Relaxed structures: Pt2CuAl

In Pt2CuAl, one Pt atom in 16 was replaced by Ga, Ag or Pb. All runs used one cell of 32 atoms, in which the atoms and the lattice relaxed.

Pt2CuAl (P4/mmm), relaxed in LDA (VASP):
{"group": "P4/mmm", "cell": {"a": 3.925, "c": 3.474}, "sites": [["Al", "1a", 0, 0, 0], ["Cu", "1c", 0.5, 0.5, 0], ["Pt", "2e", 0, 0.5, 0.5]]}

Ga substituting for Pt in Pt2CuAl (P4/mmm), 1 in 16, relaxed in LDA (VASP):
{"group": "Immm", "cell": {"a": 7.733, "b": 7.808, "c": 14.221}, "sites": [["Al", "8l", 0, 0.2369, 0.1308], ["Al", "8l", 0, 0.2509, 0.3765], ["Cu", "8m", 0.2433, 0.5, 0.1252], ["Cu", "8m", 0.2493, 0.5, 0.3755], ["Ga", "2d", 0, 0.5, 0], ["Pt", "2a", 0, 0, 0], ["Pt", "2b", 0, 0.5, 0.5], ["Pt", "2c", 0, 0, 0.5], ["Pt", "4i", 0, 0, 0.2547], ["Pt", "4j", 0, 0.5, 0.2507], ["Pt", "8k", 0.25, 0.25, 0.25], ["Pt", "8n", 0.2399, 0.2557, 0]]}

Ag substituting for Pt in Pt2CuAl (P4/mmm), 1 in 16, relaxed in LDA (VASP):
{"group": "Immm", "cell": {"a": 7.828, "b": 7.869, "c": 13.955}, "sites": [["Ag", "2d", 0, 0.5, 0], ["Al", "8l", 0, 0.2425, 0.1274], ["Al", "8l", 0, 0.2508, 0.3753], ["Cu", "8m", 0.2484, 0.5, 0.3747], ["Cu", "8m", 0.2491, 0, 0.3751], ["Pt", "2a", 0, 0, 0], ["Pt", "2b", 0, 0.5, 0.5], ["Pt", "2c", 0, 0, 0.5], ["Pt", "4i", 0, 0, 0.2508], ["Pt", "4j", 0, 0.5, 0.2477], ["Pt", "8k", 0.25, 0.25, 0.25], ["Pt", "8n", 0.2478, 0.2502, 0]]}

Pb substituting for Pt in Pt2CuAl (P4/mmm), 1 in 16, relaxed in LDA (VASP):
{"group": "Immm", "cell": {"a": 7.804, "b": 7.865, "c": 14.3}, "sites": [["Al", "8l", 0, 0.2262, 0.1333], ["Al", "8l", 0, 0.2536, 0.3754], ["Cu", "8m", 0.2462, 0, 0.3732], ["Cu", "8m", 0.2473, 0.5, 0.3738], ["Pb", "2d", 0, 0.5, 0], ["Pt", "2a", 0, 0, 0], ["Pt", "2b", 0, 0.5, 0.5], ["Pt", "2c", 0, 0, 0.5], ["Pt", "4i", 0, 0, 0.2557], ["Pt", "4j", 0, 0.5, 0.2467], ["Pt", "8k", 0.25, 0.25, 0.25], ["Pt", "8n", 0.2495, 0.2479, 0]]}
